Relaxed structures: PtCu

In PtCu, one Cu atom in 16 was replaced by Cr, Mo or Bi. All runs used one cell of 32 atoms, in which the atoms and the lattice relaxed.

Cr substituting for Cu in PtCu (R-3m), 1 in 16, spin-polarized, relaxed in r2SCAN:
{"group": "R-3m", "cell": {"a": 10.921, "c": 12.721}, "sites": [["Cr", "3b", 0, 0, 0.5], ["Cu", "9d", 0, 0.5, 0.5], ["Cu", "18g", 0, 0.2545, 0.5], ["Cu", "18h", 0.0828, 0.1656, 0.1672], ["Pt", "3a", 0, 0, 0], ["Pt", "9e", 0, 0.5, 0], ["Pt", "18f", 0, 0.2494, 0], ["Pt", "18h", 0.0837, 0.1675, 0.6651]]}

Cr substituting for Cu in PtCu (R-3m), 1 in 16, spin-polarized, relaxed in PBEsol:
{"group": "R-3m", "cell": {"a": 10.839, "c": 12.688}, "sites": [["Cr", "3a", 0, 0, 0], ["Cu", "9e", 0, 0.5, 0], ["Cu", "18f", 0, 0.2535, 0], ["Cu", "18h", 0.0827, 0.1654, 0.6673], ["Pt", "3b", 0, 0, 0.5], ["Pt", "9d", 0, 0.5, 0.5], ["Pt", "18g", 0, 0.2495, 0.5], ["Pt", "18h", 0.0835, 0.1671, 0.1642]]}

Cr substituting for Cu in PtCu (R-3m), 1 in 16, spin-polarized, relaxed in HSE06:
{"group": "R-3m", "cell": {"a": 10.909, "c": 12.855}, "sites": [["Cr", "3b", 0, 0, 0.5], ["Cu", "9d", 0, 0.5, 0.5], ["Cu", "18g", 0, 0.255, 0.5], ["Cu", "18h", 0.0828, 0.1655, 0.1673], ["Pt", "3a", 0, 0, 0], ["Pt", "9e", 0, 0.5, 0], ["Pt", "18f", 0, 0.2494, 0], ["Pt", "18h", 0.0839, 0.1678, 0.6647]]}

Mo substituting for Cu in PtCu (R-3m), 1 in 16, relaxed in r2SCAN:
{"group": "R-3m", "cell": {"a": 10.906, "c": 12.804}, "sites": [["Cu", "9e", 0, 0.5, 0], ["Cu", "18f", 0, 0.2532, 0], ["Cu", "18h", 0.0821, 0.1642, 0.6675], ["Mo", "3a", 0, 0, 0], ["Pt", "3b", 0, 0, 0.5], ["Pt", "9d", 0, 0.5, 0.5], ["Pt", "18g", 0, 0.2489, 0.5], ["Pt", "18h", 0.0842, 0.1684, 0.1639]]}

Mo substituting for Cu in PtCu (R-3m), 1 in 16, relaxed in PBEsol:
{"group": "R-3m", "cell": {"a": 10.835, "c": 12.771}, "sites": [["Cu", "9e", 0, 0.5, 0], ["Cu", "18f", 0, 0.253, 0], ["Cu", "18h", 0.0822, 0.1645, 0.6674], ["Mo", "3a", 0, 0, 0], ["Pt", "3b", 0, 0, 0.5], ["Pt", "9d", 0, 0.5, 0.5], ["Pt", "18g", 0, 0.249, 0.5], ["Pt", "18h", 0.0842, 0.1683, 0.1642]]}

Mo substituting for Cu in PtCu (R-3m), 1 in 16, relaxed in HSE06:
{"group": "R-3m", "cell": {"a": 10.889, "c": 12.928}, "sites": [["Cu", "9e", 0, 0.5, 0], ["Cu", "18f", 0, 0.2548, 0], ["Cu", "18h", 0.0817, 0.1635, 0.6684], ["Mo", "3a", 0, 0, 0], ["Pt", "3b", 0, 0, 0.5], ["Pt", "9d", 0, 0.5, 0.5], ["Pt", "18g", 0, 0.2486, 0.5], ["Pt", "18h", 0.0842, 0.1684, 0.1612]]}

Bi substituting for Cu in PtCu (R-3m), 1 in 16, relaxed in r2SCAN:
{"group": "R-3m", "cell": {"a": 10.962, "c": 12.935}, "sites": [["Bi", "3a", 0, 0, 0], ["Cu", "9e", 0, 0.5, 0], ["Cu", "18f", 0, 0.2626, 0], ["Cu", "18h", 0.0831, 0.1662, 0.6654], ["Pt", "3b", 0, 0, 0.5], ["Pt", "9d", 0, 0.5, 0.5], ["Pt", "18g", 0, 0.248, 0.5], ["Pt", "18h", 0.0859, 0.1719, 0.1729]]}

Bi substituting for Cu in PtCu (R-3m), 1 in 16, relaxed in PBEsol:
{"group": "R-3m", "cell": {"a": 10.894, "c": 12.888}, "sites": [["Bi", "3b", 0, 0, 0.5], ["Cu", "9d", 0, 0.5, 0.5], ["Cu", "18g", 0, 0.262, 0.5], ["Cu", "18h", 0.083, 0.1661, 0.1653], ["Pt", "3a", 0, 0, 0], ["Pt", "9e", 0, 0.5, 0], ["Pt", "18f", 0, 0.2481, 0], ["Pt", "18h", 0.0859, 0.1717, 0.6729]]}

Bi substituting for Cu in PtCu (R-3m), 1 in 16, relaxed in HSE06:
{"group": "R-3m", "cell": {"a": 10.943, "c": 13.059}, "sites": [["Bi", "3b", 0, 0, 0.5], ["Cu", "9d", 0, 0.5, 0.5], ["Cu", "18g", 0, 0.262, 0.5], ["Cu", "18h", 0.0825, 0.1651, 0.166], ["Pt", "3a", 0, 0, 0], ["Pt", "9e", 0, 0.5, 0], ["Pt", "18f", 0, 0.2478, 0], ["Pt", "18h", 0.086, 0.1719, 0.671]]}
